Relaxed structures: PdGaO2

Films of PdGaO2 were cut with (10-10) or (11-20) faces. Each has the bulk's composition, and bare surfaces. Indices refer to the conventional cell of the ordered crystal (R-3m). The in-plane lattice was held at the bulk's, and all atoms relaxed.

The (10-10) surface of PdGaO2 (R-3m), 8.4 Å film, relaxed in r2SCAN:
40
Lattice="2.9285 0 0 0 18.2242 0 0 0 20.6004" pbc="T T F"
O 1.464 3.966 6.538
O 1.464 7.844 6.504
Ga 1.464 15.195 6.46
Pd 1.464 6.003 6.701
O 0 14.172 7.305
Ga 0 3.198 7.426
O 0 10.174 7.393
Pd 0 12.111 7.509
Ga 1.464 9.08 7.915
O 1.464 2.033 8.175
O 1.464 16.216 8.178
Pd 1.464 0.031 8.313
O 0 8.103 8.972
Ga 0 15.192 9.026
O 0 4.072 9.143
Pd 0 6.102 9.084
O 1.464 10.153 9.868
Pd 1.464 12.135 9.878
O 1.464 14.175 9.87
Ga 1.464 3.017 9.992
Ga 0 9.132 10.608
Pd 0 0.015 10.722
O 0 1.997 10.732
O 0 16.199 10.73
Pd 1.464 6.048 11.516
O 1.464 8.077 11.458
O 1.464 4.046 11.628
Ga 1.464 15.182 11.574
Pd 0 12.119 12.288
O 0 10.116 12.425
O 0 14.158 12.422
Ga 0 3.069 12.686
Pd 1.464 0.038 13.092
O 1.464 1.976 13.208
Ga 1.464 8.951 13.175
O 1.464 16.202 13.296
Pd 0 6.146 13.899
O 0 4.306 14.096
O 0 8.183 14.063
Ga 0 15.178 14.141

The (10-10) surface of PdGaO2 (R-3m), 8.4 Å film, relaxed in PBEsol:
40
Lattice="2.9254 0 0 0 18.1583 0 0 0 20.6004" pbc="T T F"
Ga 1.463 15.137 6.439
O 1.463 3.952 6.535
O 1.463 7.795 6.505
Pd 1.463 5.966 6.726
O 0 14.097 7.309
Ga 0 3.182 7.436
O 0 10.145 7.384
Pd 0 12.071 7.523
Ga 1.463 9.045 7.912
O 1.463 2.014 8.184
O 1.463 16.169 8.174
Pd 1.463 0.024 8.336
O 0 8.062 8.967
Ga 0 15.135 9.021
Pd 0 6.075 9.091
O 0 4.063 9.153
O 1.463 10.124 9.852
Pd 1.463 12.097 9.875
O 1.463 14.115 9.874
Ga 1.463 3.001 10
Ga 0 9.105 10.6
Pd 0 0.009 10.725
O 0 1.982 10.749
O 0 16.148 10.727
O 1.463 8.043 11.447
Pd 1.463 6.031 11.509
O 1.463 4.043 11.633
Ga 1.463 15.128 11.579
Pd 0 12.081 12.265
O 0 10.092 12.417
O 0 14.095 12.426
Ga 0 3.061 12.688
Pd 1.463 0.034 13.078
O 1.463 1.96 13.217
Ga 1.463 8.924 13.165
O 1.463 16.167 13.291
Pd 0 6.14 13.875
O 0 4.311 14.095
O 0 8.153 14.066
Ga 0 15.127 14.161

The (11-20) surface of PdGaO2 (R-3m), 13.2 Å film, relaxed in r2SCAN:
36
Lattice="6.3056 0.0042 0 -1.3633 4.8856 0 0 0 24.7016" pbc="T T F"
O 3.7 1.736 6.451
O 1.243 3.154 6.451
Ga 3.153 0.002 6.65
Pd -0.682 2.443 6.67
Ga 2.471 2.445 7.826
Pd 0 0 8.03
O 1.914 0.586 7.99
O 3.028 4.304 7.99
O 3.673 1.894 9.403
Pd -0.682 2.443 9.442
O 1.269 2.995 9.403
Ga 3.153 0.002 9.455
Pd 0 0 10.91
O 1.946 0.546 10.896
Ga 2.471 2.445 10.866
O 2.996 4.344 10.896
Ga 3.153 0.002 12.351
O 3.674 1.906 12.351
Pd -0.682 2.443 12.351
O 1.268 2.984 12.351
Pd 0 0 13.791
O 1.946 0.546 13.806
Ga 2.471 2.445 13.835
O 2.996 4.344 13.806
Ga 3.153 0.002 15.247
O 3.673 1.894 15.298
Pd -0.682 2.443 15.259
O 1.269 2.995 15.298
Pd 0 0 16.671
O 1.914 0.586 16.712
O 3.028 4.304 16.712
Ga 2.471 2.445 16.875
Pd -0.682 2.443 18.032
Ga 3.153 0.002 18.051
O 3.7 1.736 18.251
O 1.243 3.154 18.251

The (11-20) surface of PdGaO2 (R-3m), 13.2 Å film, relaxed in PBEsol:
36
Lattice="6.284 0 0 -1.3619 4.8805 0 0 0 24.7016" pbc="T T F"
O 3.698 1.742 6.449
O 1.224 3.138 6.449
Ga 3.142 0 6.646
Pd -0.681 2.44 6.702
Ga 2.461 2.44 7.83
Pd 0 0 8.048
O 1.898 0.581 7.991
O 3.024 4.3 7.991
O 3.668 1.893 9.406
O 1.254 2.987 9.406
Ga 3.142 0 9.455
Pd -0.681 2.44 9.454
Pd 0 0 10.915
O 1.929 0.541 10.897
Ga 2.461 2.44 10.868
O 2.993 4.34 10.897
Ga 3.142 0 12.351
O 3.67 1.904 12.351
Pd -0.681 2.44 12.351
O 1.252 2.977 12.351
Pd 0 0 13.787
O 1.929 0.541 13.804
Ga 2.461 2.44 13.834
O 2.993 4.34 13.804
Ga 3.142 0 15.246
Pd -0.681 2.44 15.248
O 3.668 1.893 15.295
O 1.254 2.987 15.295
Pd 0 0 16.654
O 1.898 0.581 16.71
O 3.024 4.3 16.71
Ga 2.461 2.44 16.872
Pd -0.681 2.44 18
Ga 3.142 0 18.055
O 3.698 1.742 18.252
O 1.224 3.138 18.252
